Relaxed structures: TiNbCN

In TiNbCN, every Nb atom was replaced by Mo or Ru. Each began in the structure of TiNbCN, and the atoms and the lattice relaxed within its symmetry.

TiNbCN (I-4m2), relaxed in r2SCAN (our DFT code):
{"group": "I-4m2", "cell": {"a": 4.367, "c": 8.734}, "sites": [["C", "4e", 0, 0, 0.2449], ["N", "4f", 0, 0.5, 0.0049], ["Nb", "2b", 0, 0, 0.5], ["Nb", "2d", 0, 0.5, 0.75], ["Ti", "2a", 0, 0, 0], ["Ti", "2c", 0, 0.5, 0.25]]}

TiNbCN (I-4m2), relaxed in PBEsol (our DFT code):
{"group": "I-4m2", "cell": {"a": 4.337, "c": 8.672}, "sites": [["C", "4e", 0, 0, 0.2451], ["N", "4f", 0, 0.5, 0.0046], ["Nb", "2b", 0, 0, 0.5], ["Nb", "2d", 0, 0.5, 0.75], ["Ti", "2a", 0, 0, 0], ["Ti", "2c", 0, 0.5, 0.25]]}

TiNbCN (I-4m2), relaxed in vdW-DF3-opt1 (Quantum ESPRESSO):
{"group": "I-4m2", "cell": {"a": 4.351, "c": 8.7}, "sites": [["C", "4e", 0, 0, 0.2448], ["N", "4f", 0, 0.5, 0.0049], ["Nb", "2b", 0, 0, 0.5], ["Nb", "2d", 0, 0.5, 0.75], ["Ti", "2a", 0, 0, 0], ["Ti", "2c", 0, 0.5, 0.25]]}

TiNbCN (I-4m2), relaxed in SCAN (VASP):
{"group": "I-4m2", "cell": {"a": 4.379, "c": 8.759}, "sites": [["C", "4e", 0, 0, 0.244], ["N", "4f", 0, 0.5, 0.0061], ["Nb", "2b", 0, 0, 0.5], ["Nb", "2d", 0, 0.5, 0.75], ["Ti", "2a", 0, 0, 0], ["Ti", "2c", 0, 0.5, 0.25]]}

TiMoCN (I-4m2), unstable to distortion according to a learned potential, relaxed in PBEsol (our DFT code):
{"group": "I-4m2", "cell": {"a": 4.274, "c": 8.541}, "sites": [["C", "4e", 0, 0, 0.2461], ["Mo", "2b", 0, 0, 0.5], ["Mo", "2d", 0, 0.5, 0.75], ["N", "4f", 0, 0.5, 0.0043], ["Ti", "2a", 0, 0, 0], ["Ti", "2c", 0, 0.5, 0.25]]}

TiMoCN (I-4m2), unstable to distortion according to a learned potential, relaxed in vdW-DF3-opt1 (Quantum ESPRESSO):
{"group": "I-4m2", "cell": {"a": 4.292, "c": 8.573}, "sites": [["C", "4e", 0, 0, 0.2457], ["Mo", "2b", 0, 0, 0.5], ["Mo", "2d", 0, 0.5, 0.75], ["N", "4f", 0, 0.5, 0.0048], ["Ti", "2a", 0, 0, 0], ["Ti", "2c", 0, 0.5, 0.25]]}

TiRuCN (I-4m2), unstable to distortion according to a learned potential, relaxed in PBEsol (our DFT code):
{"group": "I-4m2", "cell": {"a": 4.263, "c": 8.424}, "sites": [["C", "4e", 0, 0, 0.2511], ["N", "4f", 0, 0.5, 0.004], ["Ru", "2b", 0, 0, 0.5], ["Ru", "2d", 0, 0.5, 0.75], ["Ti", "2a", 0, 0, 0], ["Ti", "2c", 0, 0.5, 0.25]]}

TiRuCN (I-4m2), unstable to distortion according to a learned potential, relaxed in vdW-DF3-opt1 (Quantum ESPRESSO):
{"group": "I-4m2", "cell": {"a": 4.282, "c": 8.461}, "sites": [["C", "4e", 0, 0, 0.2504], ["N", "4f", 0, 0.5, 0.0048], ["Ru", "2b", 0, 0, 0.5], ["Ru", "2d", 0, 0.5, 0.75], ["Ti", "2a", 0, 0, 0], ["Ti", "2c", 0, 0.5, 0.25]]}

TiRuCN (I-4m2), unstable to distortion according to a learned potential, relaxed in SCAN (VASP):
{"group": "I-4m2", "cell": {"a": 4.291, "c": 8.482}, "sites": [["C", "4e", 0, 0, 0.2509], ["N", "4f", 0, 0.5, 0.005], ["Ru", "2b", 0, 0, 0.5], ["Ru", "2d", 0, 0.5, 0.75], ["Ti", "2a", 0, 0, 0], ["Ti", "2c", 0, 0.5, 0.25]]}

TiMoCN (I-4m2), held on the lattice of TiNbCN, relaxed in r2SCAN (our DFT code):
{"group": "I-4m2", "cell": {"a": 4.367, "c": 8.733}, "sites": [["C", "4e", 0, 0, 0.2461], ["Mo", "2b", 0, 0, 0.5], ["Mo", "2d", 0, 0.5, 0.75], ["N", "4f", 0, 0.5, 0.0051], ["Ti", "2a", 0, 0, 0], ["Ti", "2c", 0, 0.5, 0.25]]}

TiMoCN (I-4m2), held on the lattice of TiNbCN, relaxed in PBEsol (our DFT code):
{"group": "I-4m2", "cell": {"a": 4.337, "c": 8.672}, "sites": [["C", "4e", 0, 0, 0.2465], ["Mo", "2b", 0, 0, 0.5], ["Mo", "2d", 0, 0.5, 0.75], ["N", "4f", 0, 0.5, 0.0041], ["Ti", "2a", 0, 0, 0], ["Ti", "2c", 0, 0.5, 0.25]]}

TiMoCN (I-4m2), held on the lattice of TiNbCN, relaxed in vdW-DF3-opt1 (Quantum ESPRESSO):
{"group": "I-4m2", "cell": {"a": 4.351, "c": 8.701}, "sites": [["C", "4e", 0, 0, 0.246], ["Mo", "2b", 0, 0, 0.5], ["Mo", "2d", 0, 0.5, 0.75], ["N", "4f", 0, 0.5, 0.0047], ["Ti", "2a", 0, 0, 0], ["Ti", "2c", 0, 0.5, 0.25]]}
